Computed properties of Na4Pd3AuPb4 (C222)

Na4Pd3AuPb4 was derived from NaAuPb (Fmmm; itself made from Na2Au by substitution) by replacing 75% of the Au by Pd in an ordered pattern.

The DFT code relaxed the cell in PBEsol, with the DFT code's soft PAW datasets, plane waves to 420 eV, Gaussian smearing of 0.1 eV. A copy was also relaxed with the machine-learned potential PET-OMat-S.

Computing times, on virtual CPUs of a shared Intel Xeon (Granite Rapids) server
Method | k-points | One run
PBEsol | 6×5×5 | 3.8 min on 1 CPU
PET-OMat-S | n/a | under 1 s on 1 CPU
One run is the wall time to compute the 12-atom cell from scratch, at fixed geometry with those k-points, plus any analysis of its bands, orbitals and charges, which differs between methods.

The density of states is a broadened average over interpolated bands, and can be 20% or more from the value at the Fermi level itself.

Method | Formation energy (eV/atom) | Volume per atom (Å³) | Bulk modulus (GPa) | Density of states within 0.4 eV of E_F (states/eV per atom)
PBEsol | −0.265 | 22.37 | n/a | 0.36
PET-OMat-S | −0.284 | 23.52 | 43 | n/a

It has no band gap in PBEsol, and the states at the Fermi level are mainly Pb p and Pd d.

At 0 K, PET-OMat-S finds no imaginary vibration in a supercell of 24 atoms. Its PBEsol energy of mixing from NaAuPb and NaPdPb in the Fmmm structure is −6 meV/atom.

The crystal is orthorhombic, C222 (No. 21), with a = 9.221 Å, b = 10.327 Å, c = 5.637 Å. Its sites are Na 8l (0.080, 0.7505, 0.249); Pd 2d (0, 0, 1/2), 2b (0, 1/2, 0), 2a (0, 0, 0); Au 2c (0, 1/2, 1/2); Pb 8l (0.244, 0.0894, 0.245).